CsAg2Br2Cl (Ama2)

This crystal was modelled from CsCu2Br3 (Cmcm) by replacing Cu by Ag, then replacing 33.3% of the Br by Cl in an ordered pattern.

Method
VASP relaxed the cell in r2SCAN, with PBE PAW potentials (Cl, Br, Ag, Cs_sv), a 450 eV cutoff, Gaussian smearing of 0.02 eV. That geometry also served for the hybrid HSE06@PBE (GPAW). A copy was also relaxed with PBEsol (GPAW).

Computing times, on virtual CPUs of a shared Intel Xeon server
Method | k-points | One run
r2SCAN (VASP) | 3×3×4 | not given
PBEsol (GPAW) | 3×3×4 | 3.9 min on 2 CPUs
HSE06@PBE (GPAW) | 2×2×2 | 2.1 min on 4 CPUs
One run is the wall time to compute the 12-atom cell from scratch, at fixed geometry with those k-points, plus any analysis of its bands, orbitals and charges, which differs between methods.

The formation energy's elemental references include the Br2 molecule.

Structure
{"space_group": "Ama2 (No. 40)", "abc_angstrom": [5.793, 13.535, 10.233], "angles": [90, 90, 90], "sites": [["Ag", "4a", 0, 0, 0.1765], ["Ag", "4a", 0, 0, 0.8067], ["Br", "4b", 0.25, 0.3869, 0.4944], ["Br", "4b", 0.25, 0.1336, 0.3049], ["Cl", "4b", 0.25, 0.1346, 0.7092], ["Cs", "4b", 0.25, 0.2928, 0.0083]]}

Stability
At 0 K, the machine-learned potential SevenNet-l3i5 finds no imaginary vibration in a supercell of 24 atoms.

Properties
Property | r2SCAN | HSE06@PBE | PBEsol
Band gap (eV) | 2.65 | 3.42 | 2.14
Formation energy (eV/atom) | −1.105 | n/a | −0.941
Volume per atom (Å³) | 33.43 | n/a | 31.78
Harmonic-mean electron mass (m_e) | 0.404 | n/a | 0.352
Harmonic-mean hole mass (m_e) | 1.52 | n/a | 1.29

In r2SCAN the gap is direct; the valence edge is mainly Ag d and Br p. The machine-learned potential SevenNet-l3i5 disagrees on the volume per atom, giving 36.00 Å³.